Relaxed structures: GaAlO3

In GaAlO3, one Ga atom in 8 was replaced by Ge or Sn. All runs used one cell of 40 atoms, in which the atoms and the lattice relaxed.

Ge substituting for Ga in GaAlO3 (R32), 1 in 8, spin-polarized, relaxed in PBEsol (VASP):
{"group": "R3", "cell": {"a": 9.831, "c": 13.269}, "sites": [["Al", "3a", 0, 0, 0.1036], ["Al", "3a", 0, 0, 0.8974], ["Al", "9b", 0.1661, 0.3336, 0.2299], ["Al", "9b", 0.1677, 0.8318, 0.4368], ["Ga", "3a", 0, 0, 0.6045], ["Ga", "9b", 0.0025, 0.5022, 0.6036], ["Ga", "9b", 0.1663, 0.3335, 0.7278], ["Ge", "3a", 0, 0, 0.3919], ["O", "9b", 0.0006, 0.3422, 0.4992], ["O", "9b", 0.001, 0.6472, 0.0011], ["O", "9b", 0.0024, 0.8396, 0.5025], ["O", "9b", 0.0093, 0.8345, 0.8337], ["O", "9b", 0.0199, 0.1937, 0.3319], ["O", "9b", 0.1464, 0.0006, 0.0001], ["O", "9b", 0.167, 0.6752, 0.8339], ["O", "9b", 0.1678, 0.4816, 0.3336]]}
